Monoclinic PtCuO2 from first principles

PtCuO2 was built from PtAgO2 (P2/m) by replacing Ag by Cu.

How was it computed?
Structure relaxed by PBEsol in the program VASP. Also run on that structure: the hybrid HSE06 (VASP). Relaxed separately: the machine-learned potential SevenNet-0 and the hybrid PBE0 (VASP).

Computing times, on virtual CPUs of a shared Intel Xeon server
Method | k-points | One run
PBEsol (VASP) | 7×12×7 | 5 min on 1 CPU
HSE06 (VASP) | 4×7×4 | 27 min on 16 CPUs
PBE0 (VASP) | 3×5×3 | 7.2 min on 16 CPUs
SevenNet-0 | n/a | under 1 s on 1 CPU
One run is the wall time to compute the 8-atom cell from scratch, at fixed geometry with those k-points, plus any analysis of its bands, orbitals and charges, which differs between methods. Semilocal runs correct the energies, forces and stresses of PBE0 (VASP) for a coarse k-mesh, and a single run's time leaves them out.

The PBE0 k-mesh misses a band edge, which was reached by a step of 0.64 eV along the PBEsol bands. Spin-orbit coupling is left out of the properties listed below, though the crystal holds Pt. PBE0 is a global hybrid on PBE. PBE0 typically makes a semiconductor's gap 0.5 eV too wide.

Where are the atoms?
The crystal is monoclinic (P2/m). Its primitive cell in fractional coordinates:
a, b, c = 5.639, 3.137, 6.226 Å; α, β, γ = 90°, 120.99°, 90°
O 0.2246 0 0.3513
O 0.7754 0 0.6487
O 0.3873 0.5 0.7607
O 0.6127 0.5 0.2393
Cu 0 0 0
Cu 0 0 0.5
Pt 0.5 0 0
Pt 0.5 0.5 0.5

What is known of its stability?
At 0 K, SevenNet-0 finds it unstable, with imaginary vibration at the zone centre (down to 31i cm⁻¹).

What does the calculation predict?
Property | Method and value
Band gap (eV) | PBEsol gives 0.09, HSE06 gives 1.03, PBE0 gives 2.12
Formation energy (eV/atom) | PBEsol gives −0.452, SevenNet-0 gives −0.405
Volume per atom (Å³) | PBEsol gives 11.80, SevenNet-0 gives 12.33, PBE0 gives 12.03
Bulk modulus (GPa) | PBEsol gives 166
Shear modulus (GPa) | PBEsol gives 39
Debye temperature from elasticity (K) | PBEsol gives 290

In GPAW, PBEsol gives a formation energy of −0.409 eV/atom. VdW-DF2 in the program VASP disagrees on the formation energy, giving −0.704 eV/atom.